Orthorhombic MnPd3Ge2 from first principles

The starting structure is Materials Project mp-1192666.

VASP relaxed the atoms and the lattice in PBE, with PBE PAW potentials (Mn_pv, Ge_d, Pd), a 520 eV cutoff, Gaussian smearing of 0.1 eV and 4×8×2 k-points along the computed cell's own vectors. The spins are collinear and spin–orbit coupling is left out, so no moment has an orbital part. An atom's moment is the part within a sphere round it, so the atoms' moments needn't add up to the cell's. In a test, such moments on V to Ni lay typically 0.2 to 0.4 μB from measured ordered moments. In a test, a search of spin orders like the one below ended with antiparallel spins for three in four known antiferromagnets, and with parallel ones for seven in eight ferromagnets.

Computing times, on virtual CPUs of a shared Intel Xeon server
Method | k-points | Work | Runs | Total CPU time
PBE (VASP) | 4×8×2 | 1 cell of 24 atoms, relaxed | 6 | 8.2 h
A total includes any relaxation, mostly from another method's geometry, and further runs for band edges, spin states, other properties or references, whose cells and meshes can differ.

The PBE formation energy is against the pure elements, each relaxed by the same method, and has no fitted corrections. In a test on known compounds, such values lay typically 0.05 eV per atom from measured enthalpies, and over 0.18 in one case of ten. It doesn't show whether the crystal is stable against other compounds.

The crystal is orthorhombic (Pnma). Its 24-atom cell in JSON:
{"lattice_angstrom": [[6.949, 0.0, 0.0], [0.0, 3.1622, 0.0], [0.0, 0.0, 16.6606]], "species": ["Mn", "Mn", "Mn", "Mn", "Ge", "Ge", "Ge", "Ge", "Ge", "Ge", "Ge", "Ge", "Pd", "Pd", "Pd", "Pd", "Pd", "Pd", "Pd", "Pd", "Pd", "Pd", "Pd", "Pd"], "fractional": [[0.5089, 0.75, 0.2107], [0.0089, 0.75, 0.2893], [0.4911, 0.25, 0.7893], [0.9911, 0.25, 0.7107], [0.7451, 0.75, 0.0499], [0.2451, 0.75, 0.4501], [0.2549, 0.25, 0.9501], [0.7549, 0.25, 0.5499], [0.6992, 0.25, 0.3148], [0.1992, 0.25, 0.1852], [0.3008, 0.75, 0.6852], [0.8008, 0.75, 0.8148], [0.963, 0.25, 0.4247], [0.463, 0.25, 0.0753], [0.037, 0.75, 0.5753], [0.537, 0.75, 0.9247], [0.8273, 0.25, 0.17], [0.3273, 0.25, 0.33], [0.1727, 0.75, 0.83], [0.6727, 0.75, 0.67], [0.6023, 0.75, 0.4346], [0.1023, 0.75, 0.0654], [0.3977, 0.25, 0.5654], [0.8977, 0.25, 0.9346]]}

Spin moments in μB, in the same order of atoms:
PBE: 3.63 3.63 −3.63 −3.63 −0.01 −0.01 0.01 0.01 −0.08 −0.08 0.08 0.08 0.02 0.02 −0.02 −0.02 0.05 0.05 −0.05 −0.05 −0.01 −0.01 0.01 0.01

Net spin moment of the 24-atom cell: PBE gives 0.00 μB
Formation energy: PBE gives −0.405 eV/atom
Volume: PBE gives 15.25 Å³ per atom

In PBE the state given has antiparallel spins that cancel, and no gap or one of under 0.1 eV. Its spins started with sizes of 4 μB on Mn. The crystal was first relaxed from a start with parallel spins, and two other patterns of signs were then tried at that geometry. The lower lay 2 meV per atom of Mn below the first state, so it was relaxed in its turn and is the one given. The first had parallel spins, with a net moment of 14.88 μB for this cell. So small a difference leaves the true order open. The relaxation kept the symmetry of the atoms and their starting spins. Any distortions of under 0.02 Å were then averaged out.

The measured lattice constant b is 3.146 Å (quoted by Thimmaiah et al., 2007), while PBE gives 3.162 Å. The measured lattice constant a is 6.91 Å (quoted by Thimmaiah et al., 2007), while PBE gives 6.949 Å. The measured lattice constant c is 16.504 Å (quoted by Thimmaiah et al., 2007), while PBE gives 16.661 Å.